Computed properties of AlAsSiSe (P3m1)

The starting structure is a calculated one from the Alexandria database (agm005211668).

The geometry is from r2SCAN+D3(BJ) (VASP, 450 eV cutoff) under symmetry constraints. Single-point runs followed with the hybrid HSE06+D3(BJ) (VASP).

Computing times, on virtual CPUs of a shared Intel Xeon server
Method | k-points | One run
r2SCAN+D3(BJ) (VASP) | 9×9×4 | 48 s on 1 CPU
r2SCAN+D4 (VASP) | 9×9×4 | 78 s on 1 CPU
SCAN+rVV10 (VASP) | 9×9×4 | 53 s on 1 CPU
HSE06+D3(BJ) (VASP) | 5×5×2 | 65 s on 1 CPU
RS-DDH (VASP) | 5×5×2 | 79 s on 1 CPU
RPA@r2SCAN (VASP) | n/a | 20 min on 8 CPUs
One run is the wall time to compute the 4-atom cell from scratch, at fixed geometry with those k-points, plus any analysis of its bands, orbitals and charges, which differs between methods. One run of RS-DDH (VASP) leaves out the run for its permittivity. The RPA's time for a cell covers about twenty starts of its program, on the primitive cell and several k-meshes, which count as one run.

A mobility here is the drift mobility that phonons alone allow, with no impurities, defects or alloy disorder; a Hall mobility can be 0.6 to 2 times that. It is from the Boltzmann equation at the r2SCAN+D3(BJ) geometry, with bands fitted to a separate HSE06 run and spin–orbit coupling added. The phonons and couplings are PBEsol's, as the program for them takes no meta-GGA. The phonons are adjusted to match the speeds of sound and zone-centre vibrations of r2SCAN+D3(BJ) (VASP), and PBEsol's permittivity is lowered by a rule tuned to measured ones. In tests with r2SCAN the mobility was 0.7 to 1.2 times the highest measured one for the purest crystals (Si, Ge, GaAs and InP). Across 33 crystals this ratio was typically 1.3, as it was with PBEsol, and between 0.8 and 5 in four cases out of five. A change of under about 10% can be numerical. For electrons, two kinds of valley lie so close in energy that HSE06's usual error could change the mobility greatly.

data_AlAsSiSe
_symmetry_space_group_name_H-M 'P3m1'
_symmetry_Int_Tables_number 156
_cell_length_a 3.711
_cell_length_b 3.711
_cell_length_c 7.998
_cell_angle_alpha 90
_cell_angle_beta 90
_cell_angle_gamma 120
loop_
_atom_site_label
_atom_site_fract_x
_atom_site_fract_y
_atom_site_fract_z
Al1 0 0 0.9852
Si1 0 0 0.2879
As1 0.3333 0.6667 0.4219
Se1 0.6667 0.3333 0.8444

Band gap (eV): r2SCAN+D3(BJ) gives 1.15, HSE06+D3(BJ) gives 1.51
Formation energy (eV/atom): r2SCAN+D3(BJ) gives −0.460
Volume per atom (Å³): r2SCAN+D3(BJ) gives 23.85
Electron mobility at 300 K (mean over directions), in cm²/(V s): r2SCAN+D3(BJ) gives 66.0

In r2SCAN+D3(BJ) the gap is indirect; the valence edge is mainly As p and Se p. In VASP, rev-vdW-DF2 gives a band gap of 0.74 eV (while in Quantum ESPRESSO it gives 0.87 eV). PBEsol+D3(BJ) in the program GPAW disagrees on the band gap, giving 0.19 eV.

At 0 K, r2SCAN+D3(BJ) finds no imaginary vibration at the zone centre. The RPA's numerical error is about 5 meV per atom in a crystal with a clear gap and 15 in one without, or at times three times that, so it doesn't resolve smaller differences. In RPA@r2SCAN (VASP), at the r2SCAN+D3(BJ) geometry, this crystal's formation energy from the elements is −0.510 eV/atom.